Relaxed structures: Mg3Hf2

One point defect at a time was put into Mg3Hf2: Mg vacancy (next to 12 Mg); Hf vacancy; Mg interstitial. The perfect cell has 35 atoms. Its lattice was held, and the atoms relaxed.

A neutral Mg vacancy (next to 12 Mg) in Mg3Hf2 (R-3m), 35-atom cell, relaxed in r2SCAN:
{"group": "R-3", "cell": {"a": 8.451, "c": 38.45}, "sites": [["Hf", "6c", 0, 0, 0.1977], ["Hf", "18f", 0.0476, 0.2378, 0.8645], ["Hf", "18f", 0.0487, 0.2387, 0.4691], ["Mg", "6c", 0, 0, 0.4007], ["Mg", "18f", 0.0462, 0.2379, 0.2663], ["Mg", "18f", 0.0473, 0.2373, 0.067], ["Mg", "18f", 0.0509, 0.2417, 0.6666]]}

A neutral Mg vacancy (next to 12 Mg) in Mg3Hf2 (R-3m), 35-atom cell, relaxed in PBEsol:
{"group": "R-3", "cell": {"a": 8.39, "c": 38.233}, "sites": [["Hf", "6c", 0, 0, 0.1976], ["Hf", "18f", 0.0478, 0.8099, 0.8644], ["Hf", "18f", 0.0487, 0.8099, 0.4692], ["Mg", "6c", 0, 0, 0.401], ["Mg", "18f", 0.0465, 0.8087, 0.266], ["Mg", "18f", 0.0473, 0.8105, 0.0672], ["Mg", "18f", 0.0517, 0.8091, 0.6666]]}

A neutral Hf vacancy in Mg3Hf2 (R-3m), 35-atom cell, relaxed in r2SCAN:
{"group": "R3", "cell": {"a": 8.451, "c": 38.45}, "sites": [["Hf", "3a", 0, 0, 0.2302], ["Hf", "9b", 0.041, 0.2307, 0.2928], ["Hf", "9b", 0.047, 0.2395, 0.897], ["Hf", "9b", 0.1454, 0.7141, 0.232], ["Hf", "9b", 0.1474, 0.7099, 0.6263], ["Mg", "3a", 0, 0, 0.0282], ["Mg", "3a", 0, 0, 0.4289], ["Mg", "3a", 0, 0, 0.8287], ["Mg", "9b", 0.0466, 0.2381, 0.0955], ["Mg", "9b", 0.0473, 0.2359, 0.4967], ["Mg", "9b", 0.0477, 0.2365, 0.6935], ["Mg", "9b", 0.1387, 0.7111, 0.8295], ["Mg", "9b", 0.1428, 0.7146, 0.4281], ["Mg", "9b", 0.1431, 0.7148, 0.028]]}

A neutral Hf vacancy in Mg3Hf2 (R-3m), 35-atom cell, relaxed in PBEsol:
{"group": "R3", "cell": {"a": 8.39, "c": 38.233}, "sites": [["Hf", "3a", 0, 0, 0.7696], ["Hf", "9b", 0.0424, 0.8138, 0.0405], ["Hf", "9b", 0.0473, 0.813, 0.4343], ["Hf", "9b", 0.1403, 0.4269, 0.7695], ["Hf", "9b", 0.1439, 0.4358, 0.374], ["Mg", "3a", 0, 0, 0.1711], ["Mg", "3a", 0, 0, 0.571], ["Mg", "3a", 0, 0, 0.9719], ["Mg", "9b", 0.0443, 0.8055, 0.8368], ["Mg", "9b", 0.0479, 0.8095, 0.2386], ["Mg", "9b", 0.0482, 0.8099, 0.6389], ["Mg", "9b", 0.1416, 0.4285, 0.5712], ["Mg", "9b", 0.1445, 0.4306, 0.1697], ["Mg", "9b", 0.1455, 0.4311, 0.9739]]}

A neutral Mg interstitial in Mg3Hf2 (R-3m), 35-atom cell, relaxed in r2SCAN:
{"group": "R3", "cell": {"a": 8.451, "c": 38.45}, "sites": [["Hf", "3a", 0, 0, 0.2306], ["Hf", "3a", 0, 0, 0.628], ["Hf", "9b", 0.046, 0.2347, 0.2941], ["Hf", "9b", 0.0513, 0.2394, 0.8993], ["Hf", "9b", 0.1401, 0.7135, 0.2333], ["Hf", "9b", 0.1447, 0.7153, 0.6281], ["Mg", "3a", 0, 0, 0.0284], ["Mg", "3a", 0, 0, 0.431], ["Mg", "3a", 0, 0, 0.5076], ["Mg", "3a", 0, 0, 0.8319], ["Mg", "9b", 0.0145, 0.3988, 0.1595], ["Mg", "9b", 0.0446, 0.2363, 0.6954], ["Mg", "9b", 0.0455, 0.233, 0.0938], ["Mg", "9b", 0.1091, 0.6793, 0.83], ["Mg", "9b", 0.1407, 0.7074, 0.4285], ["Mg", "9b", 0.1434, 0.7132, 0.029]]}

A neutral Mg interstitial in Mg3Hf2 (R-3m), 35-atom cell, relaxed in PBEsol:
{"group": "R3", "cell": {"a": 8.39, "c": 38.233}, "sites": [["Hf", "3a", 0, 0, 0.3722], ["Hf", "3a", 0, 0, 0.7691], ["Hf", "9b", 0.0478, 0.8059, 0.433], ["Hf", "9b", 0.048, 0.8114, 0.0387], ["Hf", "9b", 0.1442, 0.4327, 0.3725], ["Hf", "9b", 0.1446, 0.4273, 0.7673], ["Mg", "3a", 0, 0, 0.1676], ["Mg", "3a", 0, 0, 0.4915], ["Mg", "3a", 0, 0, 0.5688], ["Mg", "3a", 0, 0, 0.9719], ["Mg", "9b", 0.0125, 0.7762, 0.8363], ["Mg", "9b", 0.04, 0.8068, 0.2383], ["Mg", "9b", 0.0461, 0.81, 0.6379], ["Mg", "9b", 0.0655, 0.3477, 0.1742], ["Mg", "9b", 0.1418, 0.4302, 0.9716], ["Mg", "9b", 0.1467, 0.4335, 0.5731]]}
